Relaxed structures: ZnSiAs2

In ZnSiAs2, one Si atom in 8 was replaced by Al, Sb or Bi. All runs used one cell of 32 atoms, in which the atoms and the lattice relaxed.

Al substituting for Si in ZnSiAs2 (I-42d), 1 in 8, relaxed in r2SCAN (VASP):
{"group": "I-4", "cell": {"a": 7.907, "c": 22.101}, "sites": [["Al", "2b", 0, 0, 0.5], ["As", "8g", 0.0059, 0.7557, 0.9378], ["As", "8g", 0.006, 0.2518, 0.1897], ["As", "8g", 0.0064, 0.2585, 0.6863], ["As", "8g", 0.007, 0.7517, 0.4349], ["Si", "2a", 0, 0, 0], ["Si", "2c", 0, 0.5, 0.25], ["Si", "2d", 0, 0.5, 0.75], ["Si", "8g", 0.2459, 0.2497, 0.1253], ["Zn", "4e", 0, 0, 0.2535], ["Zn", "4f", 0, 0.5, 0.0014], ["Zn", "8g", 0.2459, 0.7498, 0.1255]]}

Al substituting for Si in ZnSiAs2 (I-42d), 1 in 8, relaxed in PBEsol (VASP):
{"group": "I-4", "cell": {"a": 7.891, "c": 22.1}, "sites": [["Al", "2b", 0, 0, 0.5], ["As", "8g", 0.0047, 0.2504, 0.1898], ["As", "8g", 0.0048, 0.7545, 0.9379], ["As", "8g", 0.0051, 0.2576, 0.6861], ["As", "8g", 0.0058, 0.7505, 0.435], ["Si", "2a", 0, 0, 0], ["Si", "2c", 0, 0.5, 0.25], ["Si", "2d", 0, 0.5, 0.75], ["Si", "8g", 0.2458, 0.2496, 0.1254], ["Zn", "4e", 0, 0, 0.2537], ["Zn", "4f", 0, 0.5, 0.0014], ["Zn", "8g", 0.2457, 0.7502, 0.1253]]}

Sb substituting for Si in ZnSiAs2 (I-42d), 1 in 8, relaxed in r2SCAN (VASP):
{"group": "I-4", "cell": {"a": 7.986, "c": 22.143}, "sites": [["As", "8g", 0.0048, 0.2495, 0.1919], ["As", "8g", 0.0066, 0.7588, 0.9371], ["As", "8g", 0.0071, 0.7282, 0.4298], ["As", "8g", 0.009, 0.2605, 0.6859], ["Sb", "2b", 0, 0, 0.5], ["Si", "2a", 0, 0, 0], ["Si", "2c", 0, 0.5, 0.25], ["Si", "2d", 0, 0.5, 0.75], ["Si", "8g", 0.2413, 0.2453, 0.1274], ["Zn", "4e", 0, 0, 0.2561], ["Zn", "4f", 0, 0.5, 0.5025], ["Zn", "8g", 0.2448, 0.2458, 0.8723]]}

Sb substituting for Si in ZnSiAs2 (I-42d), 1 in 8, relaxed in PBEsol (VASP):
{"group": "I-4", "cell": {"a": 7.969, "c": 22.118}, "sites": [["As", "8g", 0.0037, 0.2485, 0.1918], ["As", "8g", 0.0053, 0.7269, 0.43], ["As", "8g", 0.0057, 0.7578, 0.937], ["As", "8g", 0.0077, 0.2593, 0.6858], ["Sb", "2b", 0, 0, 0.5], ["Si", "2a", 0, 0, 0], ["Si", "2c", 0, 0.5, 0.25], ["Si", "2d", 0, 0.5, 0.75], ["Si", "8g", 0.2414, 0.2458, 0.1273], ["Zn", "4e", 0, 0, 0.256], ["Zn", "4f", 0, 0.5, 0.503], ["Zn", "8g", 0.2445, 0.246, 0.8723]]}

Bi substituting for Si in ZnSiAs2 (I-42d), 1 in 8, relaxed in r2SCAN (VASP):
{"group": "I-4", "cell": {"a": 7.993, "c": 22.228}, "sites": [["As", "8g", 0.0051, 0.2481, 0.1928], ["As", "8g", 0.0061, 0.759, 0.937], ["As", "8g", 0.0075, 0.7225, 0.4279], ["As", "8g", 0.0092, 0.2612, 0.6857], ["Bi", "2b", 0, 0, 0.5], ["Si", "2a", 0, 0, 0], ["Si", "2c", 0, 0.5, 0.25], ["Si", "2d", 0, 0.5, 0.75], ["Si", "8g", 0.2401, 0.2441, 0.1278], ["Zn", "4e", 0, 0, 0.2571], ["Zn", "4f", 0, 0.5, 0.5027], ["Zn", "8g", 0.2444, 0.7555, 0.1285]]}

Bi substituting for Si in ZnSiAs2 (I-42d), 1 in 8, relaxed in PBEsol (VASP):
{"group": "I-4", "cell": {"a": 7.973, "c": 22.204}, "sites": [["As", "8g", 0.0038, 0.2467, 0.1929], ["As", "8g", 0.0053, 0.7582, 0.9369], ["As", "8g", 0.0057, 0.7208, 0.4281], ["As", "8g", 0.008, 0.2603, 0.6855], ["Bi", "2b", 0, 0, 0.5], ["Si", "2a", 0, 0, 0], ["Si", "2c", 0, 0.5, 0.25], ["Si", "2d", 0, 0.5, 0.75], ["Si", "8g", 0.2399, 0.2446, 0.1278], ["Zn", "4e", 0, 0, 0.2574], ["Zn", "4f", 0, 0.5, 0.5033], ["Zn", "8g", 0.2439, 0.2445, 0.8717]]}
